Relaxed structures: Sc3IrRhPb

The Rh and Ir atoms of Sc3IrRhPb were arranged in different patterns on the sites that they share. All patterns used one cell of 12 atoms with 4 of these sites, and the atoms and the lattice relaxed.

Sc3IrRhPb (I4/mmm), I4/mmm order with 100% unlike pairs, relaxed in r2SCAN (VASP):
{"group": "I4/mmm", "cell": {"a": 4.509, "c": 22.936}, "sites": [["Ir", "4e", 0, 0, 0.1759], ["Pb", "2a", 0, 0, 0], ["Pb", "2b", 0, 0, 0.5], ["Rh", "4e", 0, 0, 0.3228], ["Sc", "4d", 0, 0.5, 0.25], ["Sc", "8g", 0, 0.5, 0.1069]]}

Sc3IrRhPb (I4/mmm), I4/mmm order with 100% unlike pairs, relaxed in PBEsol (Quantum ESPRESSO):
{"group": "I4/mmm", "cell": {"a": 4.465, "c": 22.638}, "sites": [["Ir", "4e", 0, 0, 0.1757], ["Pb", "2a", 0, 0, 0], ["Pb", "2b", 0, 0, 0.5], ["Rh", "4e", 0, 0, 0.3228], ["Sc", "4d", 0, 0.5, 0.25], ["Sc", "8g", 0, 0.5, 0.1061]]}

Sc3IrRhPb (I4/mmm), I4/mmm order with 80% unlike pairs, relaxed in r2SCAN (VASP):
{"group": "I4/mmm", "cell": {"a": 4.505, "c": 22.972}, "sites": [["Ir", "4e", 0, 0, 0.4259], ["Pb", "4e", 0, 0, 0.2492], ["Rh", "4e", 0, 0, 0.0729], ["Sc", "4c", 0, 0.5, 0], ["Sc", "8g", 0, 0.5, 0.1432]]}

Sc3IrRhPb (I4/mmm), I4/mmm order with 80% unlike pairs, relaxed in PBEsol (Quantum ESPRESSO):
{"group": "I4/mmm", "cell": {"a": 4.461, "c": 22.671}, "sites": [["Ir", "4e", 0, 0, 0.4259], ["Pb", "4e", 0, 0, 0.2493], ["Rh", "4e", 0, 0, 0.0731], ["Sc", "4c", 0, 0.5, 0], ["Sc", "8g", 0, 0.5, 0.1439]]}

Sc3IrRhPb (P4mm), relaxed in r2SCAN (VASP):
{"group": "P4mm", "cell": {"a": 3.179, "c": 11.519}, "sites": [["Ir", "1b", 0.5, 0.5, 0.8532], ["Pb", "1b", 0.5, 0.5, 0.4992], ["Rh", "1b", 0.5, 0.5, 0.1473], ["Sc", "1a", 0, 0, 0.0007], ["Sc", "1a", 0, 0, 0.2866], ["Sc", "1a", 0, 0, 0.713]]}

Sc3IrRhPb (P4mm), relaxed in PBEsol (Quantum ESPRESSO):
{"group": "P4mm", "cell": {"a": 3.148, "c": 11.359}, "sites": [["Ir", "1b", 0.5, 0.5, 0.853], ["Pb", "1b", 0.5, 0.5, 0.4993], ["Rh", "1b", 0.5, 0.5, 0.1475], ["Sc", "1a", 0, 0, 0.0008], ["Sc", "1a", 0, 0, 0.288], ["Sc", "1a", 0, 0, 0.7114]]}
